Relaxed structures: NbWS2Se2

In NbWS2Se2, every Nb atom was replaced by Ta or Re. Each began in the structure of NbWS2Se2, and the atoms and the lattice relaxed within its symmetry.

TaWS2Se2 (Pm), relaxed in r2SCAN+D3(BJ) (VASP):
{"group": "Pm", "cell": {"a": 5.738, "b": 3.305, "c": 12.671, "beta": 90.5}, "sites": [["S", "1a", 0.3262, 0, 0.1329], ["S", "1a", 0.3296, 0, 0.3728], ["S", "1a", 0.6773, 0, 0.8755], ["S", "1b", 0.8312, 0.5, 0.3697], ["Se", "1a", 0.6702, 0, 0.6133], ["Se", "1b", 0.1675, 0.5, 0.6208], ["Se", "1b", 0.1728, 0.5, 0.885], ["Se", "1b", 0.8252, 0.5, 0.1202], ["Ta", "1a", 0.3511, 0, 0.7528], ["Ta", "1b", 0.8263, 0.5, 0.7525], ["W", "1a", 0.6577, 0, 0.2524], ["W", "1b", 0.165, 0.5, 0.2522]]}

TaWS2Se2 (Pm), relaxed in rev-vdW-DF2 (VASP):
{"group": "Pm", "cell": {"a": 5.724, "b": 3.306, "c": 12.68, "beta": 90.67}, "sites": [["S", "1a", 0.3238, 0, 0.1318], ["S", "1a", 0.3288, 0, 0.374], ["S", "1a", 0.6771, 0, 0.875], ["S", "1b", 0.8303, 0.5, 0.3711], ["Se", "1a", 0.6703, 0, 0.6138], ["Se", "1b", 0.1697, 0.5, 0.6167], ["Se", "1b", 0.1771, 0.5, 0.8891], ["Se", "1b", 0.8226, 0.5, 0.1184], ["Ta", "1a", 0.3438, 0, 0.7526], ["Ta", "1b", 0.8368, 0.5, 0.7527], ["W", "1a", 0.6565, 0, 0.2525], ["W", "1b", 0.1632, 0.5, 0.2523]]}

ReWS2Se2 (Pm), unstable to distortion according to a learned potential, relaxed in r2SCAN+D3(BJ) (VASP):
{"group": "Pm", "cell": {"a": 5.671, "b": 3.168, "c": 12.829, "beta": 90.11}, "sites": [["Re", "1a", 0.3802, 0, 0.2478], ["Re", "1b", 0.7864, 0.5, 0.2472], ["S", "1a", 0.3367, 0, 0.6264], ["S", "1a", 0.3387, 0, 0.8683], ["S", "1a", 0.669, 0, 0.1173], ["S", "1b", 0.8387, 0.5, 0.6293], ["Se", "1a", 0.6678, 0, 0.393], ["Se", "1b", 0.1514, 0.5, 0.365], ["Se", "1b", 0.1528, 0.5, 0.1299], ["Se", "1b", 0.8388, 0.5, 0.8804], ["W", "1a", 0.6663, 0, 0.7477], ["W", "1b", 0.1731, 0.5, 0.7478]]}

ReWS2Se2 (Pm), unstable to distortion according to a learned potential, relaxed in rev-vdW-DF2 (VASP):
{"group": "Pm", "cell": {"a": 5.67, "b": 3.17, "c": 12.863, "beta": 90.08}, "sites": [["Re", "1a", 0.38, 0, 0.2477], ["Re", "1b", 0.7862, 0.5, 0.2469], ["S", "1a", 0.337, 0, 0.6253], ["S", "1a", 0.3389, 0, 0.8692], ["S", "1a", 0.669, 0, 0.1157], ["S", "1b", 0.8393, 0.5, 0.6283], ["Se", "1a", 0.6667, 0, 0.3951], ["Se", "1b", 0.151, 0.5, 0.3667], ["Se", "1b", 0.153, 0.5, 0.1281], ["Se", "1b", 0.8389, 0.5, 0.8817], ["W", "1a", 0.6666, 0, 0.7475], ["W", "1b", 0.1733, 0.5, 0.7478]]}
